Relaxed structures: PtCoO2

One point defect at a time was put into PtCoO2: Pt-on-Co antisite; Co-on-Pt antisite. The perfect cell has 28 atoms. Its lattice was held, and the atoms relaxed.

A neutral Co-on-Pt antisite in PtCoO2 (R-3m), 28-atom cell, spin-polarized, relaxed in PBEsol (Quantum ESPRESSO):
{"group": "R-3", "cell": {"a": 7.423, "c": 17.731}, "sites": [["Co", "3a", 0, 0, 0], ["Co", "3b", 0, 0, 0.5], ["Co", "18f", 0.0477, 0.2366, 0.1657], ["O", "6c", 0, 0, 0.1072], ["O", "18f", 0.0466, 0.2388, 0.5546], ["O", "18f", 0.0482, 0.2384, 0.7793], ["Pt", "18f", 0.0489, 0.2418, 0.6668]]}
